Relaxed structures: UPO4Cl

In UPO4Cl, one Cl atom in 4 was replaced by S or I. All runs used one cell of 28 atoms, in which the atoms and the lattice relaxed.

S substituting for Cl in UPO4Cl (Cmcm), 1 in 4, spin-polarized, relaxed in PBEsol:
28
Lattice="2.5808 -5.8777 0 5.1502 -0.0049 6.9577 -5.1502 0.0049 6.9577" pbc="T T T"
U 2.669 -4.867 1.739
O 1.269 -3.125 1.739
P 0.01 -2.271 1.739
O -0.006 -1.273 2.952
O 2.595 -4.673 4.004
P 2.575 -3.665 5.206
O -1.323 -2.797 5.233
O 1.323 -2.803 5.182
O 3.827 -2.802 5.204
U 0.002 -1.039 5.205
Cl -2.576 -0.068 5.19
Cl 2.574 -0.073 5.246
O -2.555 -4.668 6.432
O 2.558 -4.65 6.421
O 5.144 -1.278 7.485
O 0.012 -1.197 7.477
Cl 5.173 -5.81 8.697
S 0.002 -5.684 8.697
U 2.482 -4.833 8.697
O 3.903 -3.139 8.697
O -1.267 -3.021 8.697
O 1.268 -3.021 8.697
P -0.002 -2.177 8.697
O 0.012 -1.197 9.917
O 2.558 -4.65 10.973
P 2.575 -3.665 12.188
O 1.323 -2.803 12.212
U 0.002 -1.039 12.189
